Trigonal Sn3Ge3As8 from first principles

This crystal was built from Hf3Ge3N8 (R-3m; itself made from Ge3N4 by substitution) by replacing Hf by Sn, then replacing N by As.

PBE: plane-wave DFT, gave the structure
MACE-MPA-0: machine-learned potential, relaxed for itself
r2SCAN+D3(BJ)-ATM: meta-GGA DFT, relaxed for itself

Computing times, on virtual CPUs of a shared Intel Xeon (Granite Rapids) server
Method | k-points | One run
PBE | 6×6×6 | 3.7 min on 1 CPU
r2SCAN+D3(BJ)-ATM | 6×6×6 | 2.5 min on 2 CPUs
HSE06 | 3×3×3 | 1.9 min on 6 CPUs
MACE-MPA-0 | n/a | under 1 s on 1 CPU
One run is the wall time to compute the 14-atom cell from scratch, at fixed geometry with those k-points, plus any analysis of its bands, orbitals and charges, which differs between methods.

A machine-learned potential finds that this structure, once disturbed, distorts and gains at least 101 meV per atom. The density of states is a broadened average over interpolated bands, and can be 20% or more from the value at the Fermi level itself. PBE: This metal's shear constants change too much with the k-mesh or smearing to give.

Trigonal, R-3m (No. 166, hexagonal axes), with a = 8.078 Å, c = 18.929 Å
As 6c (0, 0, 0.2454), 18h (0.1557, 0.3115, 0.0797)
Ge 3a (0, 0, 0), 6c (0, 0, 0.3785)
Sn 9d (0, 1/2, 1/2)

At 0 K, MACE-MPA-0 finds it unstable, with imaginary vibration at the zone centre (down to 36i cm⁻¹). In PBE it is unstable against its elements.

Property | Method and value
Formation energy (eV/atom) | PBE gives 0.191, MACE-MPA-0 gives 0.143
Volume per atom (Å³) | PBE gives 25.47, MACE-MPA-0 gives 25.38, r2SCAN+D3(BJ)-ATM gives 24.19
Bulk modulus (GPa) | PBE gives 53, MACE-MPA-0 gives 53, r2SCAN+D3(BJ)-ATM gives 64
Density of states within 0.4 eV of E_F (states/eV per atom) | PBE gives 0.59, r2SCAN+D3(BJ)-ATM gives 0.51

It has no band gap in PBE, and the states at the Fermi level are mainly As p.